Crystal record: FeCo4Pd4Pt (Pmm2)

This crystal was modelled from FeCo4Pt5 (Pmmm) by replacing 80% of the Pt by Pd in an ordered pattern.

VASP relaxed the cell in PBEsol, with PBE PAW potentials (Fe, Co, Pd, Pt), a 450 eV cutoff, Gaussian smearing of 0.1 eV. That geometry also served for r2SCAN (VASP). A copy was also relaxed with the machine-learned potential PET-OMat-S.

Computing times, on virtual CPUs of a shared Intel Xeon server
Method | k-points | One run
PBEsol (VASP) | 13×9×3 | 2.6 min on 8 CPUs
r2SCAN (VASP) | 13×9×3 | 25 min on 8 CPUs
PET-OMat-S | n/a | under 1 s on 1 CPU
One run is the wall time to compute the 10-atom cell from scratch, at fixed geometry with those k-points, plus any analysis of its bands, orbitals and charges, which differs between methods.

The spins were started parallel, and another order may lie lower.

The crystal is orthorhombic (Pmm2). Its primitive cell in JSON:
{"lattice_angstrom": [[2.638, 0.0, 0.0], [0.0, 3.6813, 0.0], [0.0, 0.0, 13.2067]], "species": ["Fe", "Co", "Co", "Co", "Co", "Pd", "Pd", "Pd", "Pd", "Pt"], "fractional": [[0.0, 0.0, 0.9993], [0.0, 0.0, 0.2032], [0.0, 0.0, 0.7975], [0.0, 0.0, 0.4008], [0.0, 0.0, 0.5993], [0.5, 0.5, 0.501], [0.5, 0.5, 0.1003], [0.5, 0.5, 0.8983], [0.5, 0.5, 0.6996], [0.5, 0.5, 0.3006]]}

Formation energy (eV/atom): PBEsol gives 0.026, PET-OMat-S gives 0.004
Spin moment per atom (μB): PBEsol gives 1.21, r2SCAN gives 1.30
Volume per atom (Å³): PBEsol gives 12.83, PET-OMat-S gives 13.44
Bulk modulus (GPa): PET-OMat-S gives 147

It has no band gap in PBEsol, and the states at the Fermi level are mainly Co d. The force field EAM disagrees on the bulk modulus, giving 195 GPa.

At 0 K, PET-OMat-S finds it unstable, with imaginary vibration in a supercell of 80 atoms (down to 35i cm⁻¹). In PBEsol it is unstable against its elements.